Relaxed structures: Mg2ZrTiO6

In Mg2ZrTiO6, one Ti atom in 4 was replaced by V, In or Ta. All runs used one cell of 40 atoms, in which the atoms and the lattice relaxed.

Mg2ZrTiO6 (P4mm), relaxed in r2SCAN:
{"group": "P4mm", "cell": {"a": 3.813, "c": 10.401}, "sites": [["Mg", "1a", 0, 0, 0.1342], ["Mg", "1b", 0.5, 0.5, 0.6132], ["O", "1a", 0, 0, 0.9509], ["O", "1b", 0.5, 0.5, 0.43], ["O", "2c", 0, 0.5, 0.2091], ["O", "2c", 0, 0.5, 0.6921], ["Ti", "1b", 0.5, 0.5, 0.2675], ["Zr", "1a", 0, 0, 0.7728]]}

Mg2ZrTiO6 (P4mm), relaxed in PBEsol:
{"group": "P4mm", "cell": {"a": 3.807, "c": 10.416}, "sites": [["Mg", "1a", 0, 0, 0.1338], ["Mg", "1b", 0.5, 0.5, 0.6131], ["O", "1a", 0, 0, 0.9502], ["O", "1b", 0.5, 0.5, 0.4296], ["O", "2c", 0, 0.5, 0.2096], ["O", "2c", 0, 0.5, 0.6926], ["Ti", "1b", 0.5, 0.5, 0.2674], ["Zr", "1a", 0, 0, 0.7727]]}

Mg2ZrTiO6 (P4mm), relaxed in HSE06:
{"group": "P4mm", "cell": {"a": 3.807, "c": 10.391}, "sites": [["Mg", "1a", 0, 0, 0.1336], ["Mg", "1b", 0.5, 0.5, 0.6129], ["O", "1a", 0, 0, 0.95], ["O", "1b", 0.5, 0.5, 0.4294], ["O", "2c", 0, 0.5, 0.2096], ["O", "2c", 0, 0.5, 0.6927], ["Ti", "1b", 0.5, 0.5, 0.2679], ["Zr", "1a", 0, 0, 0.7728]]}

V substituting for Ti in Mg2ZrTiO6 (P4mm), 1 in 4, spin-polarized, relaxed in r2SCAN:
{"group": "P4mm", "cell": {"a": 7.618, "c": 10.384}, "sites": [["Mg", "1a", 0, 0, 0.3873], ["Mg", "1b", 0.5, 0.5, 0.3863], ["Mg", "2c", 0, 0.5, 0.3871], ["Mg", "4d", 0.2515, 0.2515, 0.8647], ["O", "1a", 0, 0, 0.5706], ["O", "1b", 0.5, 0.5, 0.5726], ["O", "2c", 0, 0.5, 0.5702], ["O", "4d", 0.2511, 0.2511, 0.0487], ["O", "4e", 0, 0.2502, 0.3076], ["O", "4e", 0, 0.2502, 0.7917], ["O", "4f", 0.2504, 0.5, 0.3091], ["O", "4f", 0.252, 0.5, 0.7897], ["Ti", "1a", 0, 0, 0.7337], ["Ti", "2c", 0, 0.5, 0.7331], ["V", "1b", 0.5, 0.5, 0.7302], ["Zr", "4d", 0.2501, 0.2501, 0.227]]}

V substituting for Ti in Mg2ZrTiO6 (P4mm), 1 in 4, spin-polarized, relaxed in PBEsol:
{"group": "P4mm", "cell": {"a": 7.606, "c": 10.393}, "sites": [["Mg", "1a", 0, 0, 0.3874], ["Mg", "1b", 0.5, 0.5, 0.3867], ["Mg", "2c", 0, 0.5, 0.3872], ["Mg", "4d", 0.2514, 0.2514, 0.8649], ["O", "1a", 0, 0, 0.5711], ["O", "1b", 0.5, 0.5, 0.5736], ["O", "2c", 0, 0.5, 0.5706], ["O", "4d", 0.2514, 0.2514, 0.0494], ["O", "4e", 0, 0.2502, 0.307], ["O", "4e", 0, 0.2503, 0.7915], ["O", "4f", 0.2505, 0.5, 0.3088], ["O", "4f", 0.2527, 0.5, 0.7888], ["Ti", "1a", 0, 0, 0.734], ["Ti", "2c", 0, 0.5, 0.7333], ["V", "1b", 0.5, 0.5, 0.731], ["Zr", "4d", 0.2502, 0.2502, 0.2271]]}

V substituting for Ti in Mg2ZrTiO6 (P4mm), 1 in 4, spin-polarized, relaxed in HSE06:
{"group": "P4mm", "cell": {"a": 7.604, "c": 10.377}, "sites": [["Mg", "1a", 0, 0, 0.3876], ["Mg", "1b", 0.5, 0.5, 0.3866], ["Mg", "2c", 0, 0.5, 0.3874], ["Mg", "4d", 0.2515, 0.2515, 0.8654], ["O", "1a", 0, 0, 0.5711], ["O", "1b", 0.5, 0.5, 0.5733], ["O", "2c", 0, 0.5, 0.5707], ["O", "4d", 0.2509, 0.2509, 0.0498], ["O", "4e", 0, 0.2502, 0.3071], ["O", "4e", 0, 0.2502, 0.791], ["O", "4f", 0.2504, 0.5, 0.3085], ["O", "4f", 0.2518, 0.5, 0.7894], ["Ti", "1a", 0, 0, 0.7331], ["Ti", "2c", 0, 0.5, 0.7326], ["V", "1b", 0.5, 0.5, 0.7298], ["Zr", "4d", 0.2501, 0.2501, 0.227]]}

In substituting for Ti in Mg2ZrTiO6 (P4mm), 1 in 4, spin-polarized, relaxed in r2SCAN:
{"group": "P4mm", "cell": {"a": 7.673, "c": 10.506}, "sites": [["In", "1b", 0.5, 0.5, 0.736], ["Mg", "1a", 0, 0, 0.388], ["Mg", "1b", 0.5, 0.5, 0.3672], ["Mg", "2c", 0, 0.5, 0.3877], ["Mg", "4d", 0.2455, 0.2455, 0.8695], ["O", "1a", 0, 0, 0.5683], ["O", "1b", 0.5, 0.5, 0.5457], ["O", "2c", 0, 0.5, 0.5708], ["O", "4d", 0.2417, 0.2417, 0.051], ["O", "4e", 0, 0.2468, 0.7883], ["O", "4e", 0, 0.2495, 0.3103], ["O", "4f", 0.2366, 0.5, 0.8025], ["O", "4f", 0.2483, 0.5, 0.3006], ["Ti", "1a", 0, 0, 0.7293], ["Ti", "2c", 0, 0.5, 0.7335], ["Zr", "4d", 0.2471, 0.2471, 0.2271]]}

In substituting for Ti in Mg2ZrTiO6 (P4mm), 1 in 4, spin-polarized, relaxed in PBEsol:
{"group": "P4mm", "cell": {"a": 7.657, "c": 10.531}, "sites": [["In", "1b", 0.5, 0.5, 0.7333], ["Mg", "1a", 0, 0, 0.3885], ["Mg", "1b", 0.5, 0.5, 0.3676], ["Mg", "2c", 0, 0.5, 0.388], ["Mg", "4d", 0.2457, 0.2457, 0.8701], ["O", "1a", 0, 0, 0.5689], ["O", "1b", 0.5, 0.5, 0.5449], ["O", "2c", 0, 0.5, 0.5713], ["O", "4d", 0.241, 0.241, 0.0518], ["O", "4e", 0, 0.2469, 0.7879], ["O", "4e", 0, 0.2494, 0.3102], ["O", "4f", 0.2364, 0.5, 0.8027], ["O", "4f", 0.2479, 0.5, 0.2995], ["Ti", "1a", 0, 0, 0.7295], ["Ti", "2c", 0, 0.5, 0.7334], ["Zr", "4d", 0.2469, 0.2469, 0.2272]]}

Ta substituting for Ti in Mg2ZrTiO6 (P4mm), 1 in 4, spin-polarized, relaxed in r2SCAN:
{"group": "P4mm", "cell": {"a": 7.674, "c": 10.419}, "sites": [["Mg", "1a", 0, 0, 0.3869], ["Mg", "1b", 0.5, 0.5, 0.3806], ["Mg", "2c", 0, 0.5, 0.386], ["Mg", "4d", 0.2444, 0.2444, 0.8671], ["O", "1a", 0, 0, 0.5689], ["O", "1b", 0.5, 0.5, 0.5634], ["O", "2c", 0, 0.5, 0.5685], ["O", "4d", 0.2503, 0.2503, 0.0498], ["O", "4e", 0, 0.25, 0.3069], ["O", "4e", 0, 0.2512, 0.7929], ["O", "4f", 0.25, 0.5, 0.3064], ["O", "4f", 0.2543, 0.5, 0.7934], ["Ta", "1b", 0.5, 0.5, 0.7344], ["Ti", "1a", 0, 0, 0.7323], ["Ti", "2c", 0, 0.5, 0.732], ["Zr", "4d", 0.2496, 0.2496, 0.2276]]}

Ta substituting for Ti in Mg2ZrTiO6 (P4mm), 1 in 4, spin-polarized, relaxed in PBEsol:
{"group": "P4mm", "cell": {"a": 7.661, "c": 10.423}, "sites": [["Mg", "1a", 0, 0, 0.3871], ["Mg", "1b", 0.5, 0.5, 0.3801], ["Mg", "2c", 0, 0.5, 0.3865], ["Mg", "4d", 0.2445, 0.2445, 0.8672], ["O", "1a", 0, 0, 0.5694], ["O", "1b", 0.5, 0.5, 0.5632], ["O", "2c", 0, 0.5, 0.5697], ["O", "4d", 0.2501, 0.2501, 0.0503], ["O", "4e", 0, 0.25, 0.3067], ["O", "4e", 0, 0.2513, 0.7921], ["O", "4f", 0.2498, 0.5, 0.3058], ["O", "4f", 0.2532, 0.5, 0.7929], ["Ta", "1b", 0.5, 0.5, 0.7341], ["Ti", "1a", 0, 0, 0.7326], ["Ti", "2c", 0, 0.5, 0.7329], ["Zr", "4d", 0.2495, 0.2495, 0.2277]]}
